Relaxed structures: CuAlTe2

Films of CuAlTe2 with (110) faces were cut to different thicknesses. Each has the bulk's composition, and bare surfaces. The in-plane lattice was held at the bulk's, and all atoms relaxed.

The (110) surface of CuAlTe2 (I-42d), 4.2 Å film, relaxed in PBEsol (VASP):
8
Lattice="7.33 0.0002 0 -2.4168 6.9201 0 0 0 15.227" pbc="T T F"
Te 4.171 2.513 6.084
Te -1.217 5.893 6.619
Al 3.161 0.518 7.376
Cu 6.149 3.187 7.436
Cu 2.484 3.187 7.791
Al 6.826 0.518 7.851
Te 2.448 5.893 8.608
Te 0.506 2.513 9.143

The (110) surface of CuAlTe2 (I-42d), 6.4 Å film, relaxed in PBEsol (VASP):
12
Lattice="7.33 0.0002 0 -2.4168 6.9201 0 0 0 17.3488" pbc="T T F"
Te 3.787 2.617 6.235
Te -1.187 6.058 6.496
Cu 5.812 3.631 7.327
Al 3.355 0.389 7.41
Te 0.358 2.59 8.685
Cu 3.17 2.954 8.674
Te 2.586 5.728 8.664
Al -2.384 6.897 8.674
Al 5.652 3.625 9.939
Cu 3.402 0.236 10.021
Te -1.198 6.044 10.853
Te 3.691 2.482 11.114

The (110) surface of CuAlTe2 (I-42d), 8.5 Å film, relaxed in PBEsol (VASP):
16
Lattice="7.33 0.0002 0 -2.4168 6.9201 0 0 0 19.4705" pbc="T T F"
Te 3.778 2.663 6.159
Te -1.148 6.124 6.489
Cu 5.817 3.703 7.132
Al 3.356 0.51 7.431
Cu 2.703 3.005 8.452
Te 0.128 2.552 8.633
Al -2.379 6.825 8.674
Te 2.523 5.76 8.753
Te 3.732 2.3 10.718
Al -1.171 3.365 10.796
Te -1.08 6.013 10.837
Cu 1.495 6.465 11.018
Al 2.148 3.97 12.039
Cu 7.026 0.243 12.338
Te 0.061 2.664 12.982
Te 2.57 6.123 13.312
